ZrMo3S2Te6 (P3m1)

ZrMo3S2Te6 was built from TiMo3S2Te6 (P3m1; itself made from MoTe2 by substitution) by replacing Ti by Zr.

How was it computed?
We optimised the atoms and lattice with plane-wave r2SCAN+rVV10 in VASP, keeping the symmetry. We then ran the hybrid HSE06 (VASP) and LDA (GPAW) on the result. For comparison we relaxed it with rev-vdW-DF2 (VASP).

Computing times, on virtual CPUs of a shared AMD EPYC server
Method | k-points | One run
r2SCAN+rVV10 (VASP) | 11×11×1 | not given
rev-vdW-DF2 (VASP) | 11×11×1 | not given
LDA (GPAW) | 11×11×1 | 3.3 min on 2 CPUs
MS-PBEl (VASP) | 11×11×1 | not given
HSE06 (VASP) | 10×10×1 | not given
One run is the wall time to compute the 12-atom cell from scratch, at fixed geometry with those k-points, plus any analysis of its bands, orbitals and charges, which differs between methods. HSE06 (VASP) takes its exact exchange from every second k-point along each axis.

The formation energy's elemental references include the S8 molecule. HSE06 tends to make a metal's bands too wide and its moments too large, so a GGA is often nearer to measurement. The density of states is a broadened average over interpolated bands, and can be 20% or more from the value at the Fermi level itself.

Where are the atoms?
Trigonal, P3m1 (No. 156), with a = 3.504 Å, c = 27.649 Å
S 1b (1/3, 2/3, 0.3244), 1c (2/3, 1/3, 0.5587)
Zr 1b (1/3, 2/3, 0.1345)
Mo 1c (2/3, 1/3, 0.3756), 1b (1/3, 2/3, 0.6100), 1c (2/3, 1/3, 0.8696)
Te 1c (2/3, 1/3, 0.0609), 1c (2/3, 1/3, 0.2081), 1b (1/3, 2/3, 0.4423), 1b (1/3, 2/3, 0.8042), 1c (2/3, 1/3, 0.6764), 1b (1/3, 2/3, 0.9353)

What does the calculation predict?
Property | r2SCAN+rVV10 | HSE06 | rev-vdW-DF2 | LDA
Formation energy (eV/atom) | −0.525 | n/a | −0.485 | n/a
Volume per atom (Å³) | 24.50 | n/a | 23.91 | n/a
Density of states within 0.4 eV of E_F (states/eV per atom) | 0.34 | 0.22 | 0.42 | 0.39

It has no band gap in r2SCAN+rVV10, and the states at the Fermi level are mainly Te p and Zr d. It has none in HSE06 either.